Relaxed structures: AgInS2

In AgInS2, a fraction x of the S atoms was replaced by Se. Every composition used one cell of 8 atoms with 4 of these sites, and the atoms and the lattice relaxed.

AgInS2 (Pmn21), relaxed in MS0 (VASP):
{"group": "Pmn2_1", "cell": {"a": 4.171, "b": 8.353, "c": 5.81}, "sites": [["Ag", "2a", 0, 0.095, 0.0065], ["In", "2a", 0, 0.6332, 0.9662], ["S", "2a", 0, 0.3792, 0.7219], ["S", "2a", 0, 0.8684, 0.7308]]}

AgInS2 (Pmn21), relaxed in HISS (our DFT code):
{"group": "Pmn2_1", "cell": {"a": 4.111, "b": 8.361, "c": 5.79}, "sites": [["Ag", "2a", 0, 0.1094, 0.9956], ["In", "2a", 0, 0.6334, 0.9671], ["S", "2a", 0, 0.3845, 0.7214], ["S", "2a", 0, 0.8664, 0.7414]]}

AgInS2 (Pmn21), relaxed in HSE06 (our DFT code):
{"group": "Pmn2_1", "cell": {"a": 4.148, "b": 8.391, "c": 5.816}, "sites": [["Ag", "2a", 0, 0.1057, 0.0006], ["In", "2a", 0, 0.6327, 0.9646], ["S", "2a", 0, 0.3818, 0.7211], ["S", "2a", 0, 0.8676, 0.7392]]}

Ag2In2SeS3 (Pm), relaxed in PBEsol (our DFT code):
{"group": "Pm", "cell": {"a": 5.793, "b": 4.176, "c": 8.238, "beta": 90.22}, "sites": [["Ag", "1a", 0.0163, 0, 0.9023], ["Ag", "1b", 0.5008, 0.5, 0.1136], ["In", "1a", 0.965, 0, 0.3572], ["In", "1b", 0.4509, 0.5, 0.6305], ["S", "1a", 0.7266, 0, 0.1203], ["S", "1b", 0.2247, 0.5, 0.3661], ["S", "1b", 0.2324, 0.5, 0.8769], ["Se", "1a", 0.7341, 0, 0.633]]}

Ag2In2SeS3 (Pm), relaxed in MS0 (VASP):
{"group": "Pm", "cell": {"a": 5.845, "b": 4.224, "c": 8.479, "beta": 90.11}, "sites": [["Ag", "1a", 0.0183, 0, 0.9214], ["Ag", "1b", 0.5223, 0.5, 0.0769], ["In", "1a", 0.9644, 0, 0.3655], ["In", "1b", 0.4488, 0.5, 0.6278], ["S", "1a", 0.7282, 0, 0.1335], ["S", "1b", 0.2152, 0.5, 0.3757], ["S", "1b", 0.228, 0.5, 0.8677], ["Se", "1a", 0.7256, 0, 0.6315]]}

Ag2In2SeS3 (Pm), relaxed in HISS (our DFT code):
{"group": "Pm", "cell": {"a": 5.837, "b": 4.182, "c": 8.465, "beta": 90.22}, "sites": [["Ag", "1a", 0.0106, 0, 0.9071], ["Ag", "1b", 0.5103, 0.5, 0.0948], ["In", "1a", 0.9657, 0, 0.3644], ["In", "1b", 0.4493, 0.5, 0.629], ["S", "1a", 0.7385, 0, 0.1345], ["S", "1b", 0.215, 0.5, 0.3798], ["S", "1b", 0.2375, 0.5, 0.8655], ["Se", "1a", 0.724, 0, 0.6249]]}

Ag2In2SeS3 (Pm), relaxed in HSE06 (our DFT code):
{"group": "Pm", "cell": {"a": 5.855, "b": 4.216, "c": 8.538, "beta": 90.3}, "sites": [["Ag", "1a", 0.0161, 0, 0.9129], ["Ag", "1b", 0.5218, 0.5, 0.0839], ["In", "1a", 0.9615, 0, 0.3667], ["In", "1b", 0.4451, 0.5, 0.6285], ["S", "1a", 0.7372, 0, 0.1341], ["S", "1b", 0.2123, 0.5, 0.3792], ["S", "1b", 0.2348, 0.5, 0.8666], ["Se", "1a", 0.722, 0, 0.628]]}

AgInSeS (Pm), relaxed in r2SCAN (our DFT code):
{"group": "Pm", "cell": {"a": 5.922, "b": 4.239, "c": 8.469, "beta": 90.69}, "sites": [["Ag", "1a", 0.0318, 0, 0.8986], ["Ag", "1b", 0.4675, 0.5, 0.1195], ["In", "1a", 0.9673, 0, 0.3629], ["In", "1b", 0.4609, 0.5, 0.6299], ["S", "1b", 0.2198, 0.5, 0.3781], ["S", "1b", 0.2402, 0.5, 0.8647], ["Se", "1a", 0.7296, 0, 0.1181], ["Se", "1a", 0.7336, 0, 0.6283]]}

AgInSeS (Pm), relaxed in PBEsol (our DFT code):
{"group": "Pm", "cell": {"a": 5.88, "b": 4.207, "c": 8.321, "beta": 90.45}, "sites": [["Ag", "1a", 0.0301, 0, 0.8892], ["Ag", "1b", 0.4725, 0.5, 0.125], ["In", "1a", 0.9668, 0, 0.3609], ["In", "1b", 0.4585, 0.5, 0.6323], ["S", "1b", 0.2227, 0.5, 0.3746], ["S", "1b", 0.2375, 0.5, 0.8737], ["Se", "1a", 0.727, 0, 0.1118], ["Se", "1a", 0.7356, 0, 0.6326]]}

AgInSeS (Pm), relaxed in MS0 (VASP):
{"group": "Pm", "cell": {"a": 5.927, "b": 4.257, "c": 8.469, "beta": 90.07}, "sites": [["Ag", "1a", 0.029, 0, 0.9022], ["Ag", "1b", 0.4808, 0.5, 0.1073], ["In", "1a", 0.9695, 0, 0.3649], ["In", "1b", 0.4587, 0.5, 0.629], ["S", "1b", 0.2199, 0.5, 0.3782], ["S", "1b", 0.2344, 0.5, 0.8662], ["Se", "1a", 0.7283, 0, 0.1216], ["Se", "1a", 0.7302, 0, 0.6305]]}

AgInSeS (Pm), relaxed in HISS (our DFT code):
{"group": "Pm", "cell": {"a": 5.922, "b": 4.208, "c": 8.499, "beta": 90.45}, "sites": [["Ag", "1a", 0.0231, 0, 0.8909], ["Ag", "1b", 0.4731, 0.5, 0.1182], ["In", "1a", 0.9692, 0, 0.365], ["In", "1b", 0.4586, 0.5, 0.6308], ["S", "1b", 0.2167, 0.5, 0.385], ["S", "1b", 0.2449, 0.5, 0.8637], ["Se", "1a", 0.7273, 0, 0.6232], ["Se", "1a", 0.7379, 0, 0.1232]]}

AgInSeS (Pm), relaxed in HSE06 (our DFT code):
{"group": "Pm", "cell": {"a": 5.951, "b": 4.243, "c": 8.519, "beta": 90.36}, "sites": [["Ag", "1a", 0.0277, 0, 0.8929], ["Ag", "1b", 0.476, 0.5, 0.1173], ["In", "1a", 0.9672, 0, 0.3648], ["In", "1b", 0.4568, 0.5, 0.6303], ["S", "1b", 0.217, 0.5, 0.3822], ["S", "1b", 0.2428, 0.5, 0.8655], ["Se", "1a", 0.7274, 0, 0.6257], ["Se", "1a", 0.736, 0, 0.1212]]}

Ag2In2Se3S (Pm), relaxed in PBEsol (our DFT code):
{"group": "Pm", "cell": {"a": 5.932, "b": 4.268, "c": 8.406, "beta": 90.03}, "sites": [["Ag", "1a", 0.0325, 0, 0.8922], ["Ag", "1b", 0.488, 0.5, 0.1053], ["In", "1a", 0.9532, 0, 0.3673], ["In", "1b", 0.4589, 0.5, 0.6382], ["S", "1b", 0.2302, 0.5, 0.874], ["Se", "1a", 0.7291, 0, 0.114], ["Se", "1a", 0.7313, 0, 0.6405], ["Se", "1b", 0.2277, 0.5, 0.3684]]}

Ag2In2Se3S (Pm), relaxed in MS0 (VASP):
{"group": "Pm", "cell": {"a": 5.991, "b": 4.3, "c": 8.544, "beta": 90.19}, "sites": [["Ag", "1a", 0.9702, 0, 0.9041], ["Ag", "1b", 0.5091, 0.5, 0.0958], ["In", "1a", 0.0428, 0, 0.3675], ["In", "1b", 0.5398, 0.5, 0.6362], ["S", "1b", 0.7696, 0.5, 0.8683], ["Se", "1a", 0.2719, 0, 0.1212], ["Se", "1a", 0.2724, 0, 0.6352], ["Se", "1b", 0.7734, 0.5, 0.3716]]}

Ag2In2Se3S (Pm), relaxed in HISS (our DFT code):
{"group": "Pm", "cell": {"a": 5.983, "b": 4.272, "c": 8.576, "beta": 90.06}, "sites": [["Ag", "1a", 0.0296, 0, 0.8972], ["Ag", "1b", 0.4871, 0.5, 0.1024], ["In", "1a", 0.9545, 0, 0.3691], ["In", "1b", 0.459, 0.5, 0.6357], ["S", "1b", 0.2398, 0.5, 0.8644], ["Se", "1a", 0.7229, 0, 0.6293], ["Se", "1a", 0.7371, 0, 0.124], ["Se", "1b", 0.2208, 0.5, 0.3779]]}

Ag2In2Se3S (Pm), relaxed in HSE06 (our DFT code):
{"group": "Pm", "cell": {"a": 6.011, "b": 4.304, "c": 8.605, "beta": 90.01}, "sites": [["Ag", "1a", 0.9663, 0, 0.8995], ["Ag", "1b", 0.5097, 0.5, 0.1004], ["In", "1a", 0.0474, 0, 0.3692], ["In", "1b", 0.543, 0.5, 0.6353], ["S", "1b", 0.7622, 0.5, 0.8662], ["Se", "1a", 0.2643, 0, 0.1223], ["Se", "1a", 0.2772, 0, 0.6316], ["Se", "1b", 0.779, 0.5, 0.3754]]}

AgInSe2 (Pmn21), relaxed in MS0 (VASP):
{"group": "Pmn2_1", "cell": {"a": 4.338, "b": 8.617, "c": 6.056}, "sites": [["Ag", "2a", 0, 0.1139, 0.0037], ["In", "2a", 0, 0.6349, 0.9616], ["Se", "2a", 0, 0.3726, 0.7272], ["Se", "2a", 0, 0.8788, 0.7329]]}

AgInSe2 (Pmn21), relaxed in HISS (our DFT code):
{"group": "Pmn2_1", "cell": {"a": 4.301, "b": 8.662, "c": 6.057}, "sites": [["Ag", "2a", 0, 0.118, 0.9981], ["In", "2a", 0, 0.6336, 0.9627], ["Se", "2a", 0, 0.3791, 0.7234], ["Se", "2a", 0, 0.8734, 0.7412]]}

AgInSe2 (Pmn21), relaxed in HSE06 (our DFT code):
{"group": "Pmn2_1", "cell": {"a": 4.336, "b": 8.685, "c": 6.087}, "sites": [["Ag", "2a", 0, 0.1172, 0.0009], ["In", "2a", 0, 0.6335, 0.9613], ["Se", "2a", 0, 0.3766, 0.724], ["Se", "2a", 0, 0.8752, 0.7393]]}
